Relaxed structures: BaLa2FeS5

In BaLa2FeS5, the spins of the Fe atoms were started parallel, alternating in sign from one plane of Fe to the next, or absent. The atoms, the lattice and the sizes of the moments relaxed in each state.

BaLa2FeS5 (I4/mcm), spins ferromagnetic, relaxed in r2SCAN:
{"group": "I4/mcm", "cell": {"a": 8.012, "c": 13.515}, "sites": [["Ba", "4a", 0, 0, 0.25], ["Fe", "4b", 0, 0.5, 0.25], ["La", "8h", 0.1625, 0.3375, 0.5], ["S", "4c", 0, 0, 0], ["S", "16l", 0.1487, 0.3513, 0.1376]]}

BaLa2FeS5 (I4/mcm), spins ferromagnetic, relaxed in PBEsol:
{"group": "I4/mcm", "cell": {"a": 7.874, "c": 13.21}, "sites": [["Ba", "4a", 0, 0, 0.25], ["Fe", "4b", 0, 0.5, 0.25], ["La", "8h", 0.1606, 0.3394, 0.5], ["S", "4c", 0, 0, 0], ["S", "16l", 0.1498, 0.3502, 0.1387]]}

BaLa2FeS5 (I4/mcm), spins ferromagnetic, relaxed in HSE06:
{"group": "I4/mcm", "cell": {"a": 7.98, "c": 13.749}, "sites": [["Ba", "4a", 0, 0, 0.25], ["Fe", "4b", 0, 0.5, 0.25], ["La", "8h", 0.1631, 0.3369, 0.5], ["S", "4c", 0, 0, 0], ["S", "16l", 0.1494, 0.3506, 0.1354]]}

BaLa2FeS5 (I4/mcm), spins alternating (101) planes, relaxed in r2SCAN:
{"group": "I4/mcm", "cell": {"a": 7.991, "c": 13.641}, "sites": [["Ba", "4a", 0, 0, 0.25], ["Fe", "4b", 0, 0.5, 0.25], ["La", "8h", 0.1634, 0.3366, 0.5], ["S", "4c", 0, 0, 0], ["S", "16l", 0.1495, 0.3505, 0.1377]]}

BaLa2FeS5 (I4/mcm), spins alternating (101) planes, relaxed in PBEsol:
{"group": "I4/mcm", "cell": {"a": 7.842, "c": 13.323}, "sites": [["Ba", "4a", 0, 0, 0.25], ["Fe", "4b", 0, 0.5, 0.25], ["La", "8h", 0.1607, 0.3393, 0.5], ["S", "4c", 0, 0, 0], ["S", "16l", 0.1498, 0.3502, 0.1388]]}

BaLa2FeS5 (I4/mcm), spins alternating (101) planes, relaxed in HSE06:
{"group": "I4/mcm", "cell": {"a": 7.979, "c": 13.746}, "sites": [["Ba", "4a", 0, 0, 0.25], ["Fe", "4b", 0, 0.5, 0.25], ["La", "8h", 0.1633, 0.3367, 0.5], ["S", "4c", 0, 0, 0], ["S", "16l", 0.1496, 0.3504, 0.1356]]}

BaLa2FeS5 (I4/mcm), no spin, relaxed in r2SCAN:
{"group": "I4/mcm", "cell": {"a": 7.901, "c": 13.513}, "sites": [["Ba", "4a", 0, 0, 0.25], ["Fe", "4b", 0, 0.5, 0.25], ["La", "8h", 0.165, 0.335, 0.5], ["S", "4c", 0, 0, 0], ["S", "16l", 0.1393, 0.3607, 0.1389]]}

BaLa2FeS5 (I4/mcm), no spin, relaxed in PBEsol:
{"group": "I4/mcm", "cell": {"a": 7.765, "c": 13.268}, "sites": [["Ba", "4a", 0, 0, 0.25], ["Fe", "4b", 0, 0.5, 0.25], ["La", "8h", 0.1643, 0.3357, 0.5], ["S", "4c", 0, 0, 0], ["S", "16l", 0.1409, 0.3591, 0.1394]]}

BaLa2FeS5 (I4/mcm), no spin, relaxed in HSE06:
{"group": "I4/mcm", "cell": {"a": 7.879, "c": 13.662}, "sites": [["Ba", "4a", 0, 0, 0.25], ["Fe", "4b", 0, 0.5, 0.25], ["La", "8h", 0.1646, 0.3354, 0.5], ["S", "4c", 0, 0, 0], ["S", "16l", 0.1384, 0.3616, 0.1362]]}
